Relaxed structures: NaAuS

One point defect at a time was put into NaAuS: S vacancy; Au vacancy. The perfect cell has 24 atoms. Its lattice was held, and the atoms relaxed.

NaAuS (P63/mmc), relaxed in r2SCAN (VASP):
{"group": "P6_3/mmc", "cell": {"a": 4.234, "c": 7.974}, "sites": [["Au", "2c", "1/3", "2/3", 0.25], ["Na", "2a", 0, 0, 0], ["S", "2d", "1/3", "2/3", 0.75]]}

NaAuS (P63/mmc), relaxed in LDA (SIESTA):
{"group": "P6_3/mmc", "cell": {"a": 4.208, "c": 7.584}, "sites": [["Au", "2c", "1/3", "2/3", 0.25], ["Na", "2a", 0, 0, 0], ["S", "2d", "1/3", "2/3", 0.75]]}

A neutral S vacancy in NaAuS (P63/mmc), 24-atom cell, spin-polarized, relaxed in r2SCAN (VASP) (doubtful: the cell's symmetry or starting geometry may have kept it from a lower structure):
{"group": "P-6m2", "cell": {"a": 8.468, "c": 7.974}, "sites": [["Au", "1a", 0, 0, 0], ["Au", "1f", "2/3", "1/3", 0.5], ["Au", "3j", 0.0105, 0.5052, 0], ["Au", "3k", 0.11, 0.2201, 0.5], ["Na", "2h", "1/3", "2/3", 0.2776], ["Na", "6n", 0.3572, 0.1786, 0.2437], ["S", "1e", "2/3", "1/3", 0], ["S", "3j", 0.1653, 0.3306, 0], ["S", "3k", 0.0055, 0.5027, 0.5]]}

A neutral S vacancy in NaAuS (P63/mmc), 24-atom cell, spin-polarized, relaxed in PBEsol (VASP) (doubtful: the cell's symmetry or starting geometry may have kept it from a lower structure):
{"group": "P-6m2", "cell": {"a": 8.397, "c": 8.066}, "sites": [["Au", "1b", 0, 0, 0.5], ["Au", "1e", "2/3", "1/3", 0], ["Au", "3j", 0.1114, 0.2228, 0], ["Au", "3k", 0.0069, 0.5035, 0.5], ["Na", "2h", "1/3", "2/3", 0.2189], ["Na", "6n", 0.3536, 0.1768, 0.2516], ["S", "1f", "2/3", "1/3", 0.5], ["S", "3j", 0.0045, 0.5022, 0], ["S", "3k", 0.1659, 0.3317, 0.5]]}

A neutral S vacancy in NaAuS (P63/mmc), 24-atom cell, spin-polarized, relaxed in LDA (SIESTA) (doubtful: the cell's symmetry or starting geometry may have kept it from a lower structure):
{"group": "P-6m2", "cell": {"a": 8.416, "c": 7.584}, "sites": [["Au", "1a", 0, 0, 0], ["Au", "1f", "2/3", "1/3", 0.5], ["Au", "3j", 0.5548, 0.1097, 0], ["Au", "3k", 0.17, 0.34, 0.5], ["Na", "2h", "1/3", "2/3", 0.2279], ["Na", "6n", 0.3136, 0.1568, 0.2539], ["S", "1b", 0, 0, 0.5], ["S", "3j", 0.1707, 0.3414, 0], ["S", "3k", 0.501, 0.002, 0.5]]}

A neutral Au vacancy in NaAuS (P63/mmc), 24-atom cell, relaxed in r2SCAN (VASP) (doubtful: the cell's symmetry or starting geometry may have kept it from a lower structure):
{"group": "P-6m2", "cell": {"a": 8.468, "c": 7.974}, "sites": [["Au", "1f", "2/3", "1/3", 0.5], ["Au", "3j", 0.0039, 0.5019, 0], ["Au", "3k", 0.1684, 0.3367, 0.5], ["Na", "2h", "1/3", "2/3", 0.2382], ["Na", "6n", 0.3139, 0.1569, 0.2337], ["S", "1b", 0, 0, 0.5], ["S", "1e", "2/3", "1/3", 0], ["S", "3j", 0.1645, 0.3291, 0], ["S", "3k", 0.5006, 0.0012, 0.5]]}

A neutral Au vacancy in NaAuS (P63/mmc), 24-atom cell, relaxed in PBEsol (VASP) (doubtful: the cell's symmetry or starting geometry may have kept it from a lower structure):
{"group": "P-6m2", "cell": {"a": 8.397, "c": 8.066}, "sites": [["Au", "1e", "2/3", "1/3", 0], ["Au", "3j", 0.168, 0.3359, 0], ["Au", "3k", 0.0035, 0.5018, 0.5], ["Na", "2h", "1/3", "2/3", 0.2587], ["Na", "6n", 0.3138, 0.1569, 0.2645], ["S", "1a", 0, 0, 0], ["S", "1f", "2/3", "1/3", 0.5], ["S", "3j", 0.5006, 0.0012, 0], ["S", "3k", 0.1651, 0.3301, 0.5]]}

A neutral Au vacancy in NaAuS (P63/mmc), 24-atom cell, relaxed in LDA (SIESTA) (doubtful: the cell's symmetry or starting geometry may have kept it from a lower structure):
{"group": "P-6m2", "cell": {"a": 8.416, "c": 7.584}, "sites": [["Au", "1a", 0, 0, 0], ["Au", "3j", 0.0023, 0.5011, 0], ["Au", "3k", 0.1697, 0.3393, 0.5], ["Na", "2h", "1/3", "2/3", 0.259], ["Na", "6n", 0.3501, 0.175, 0.2625], ["S", "1b", 0, 0, 0.5], ["S", "1e", "2/3", "1/3", 0], ["S", "3j", 0.1661, 0.3322, 0], ["S", "3k", 0.5044, 0.0087, 0.5]]}
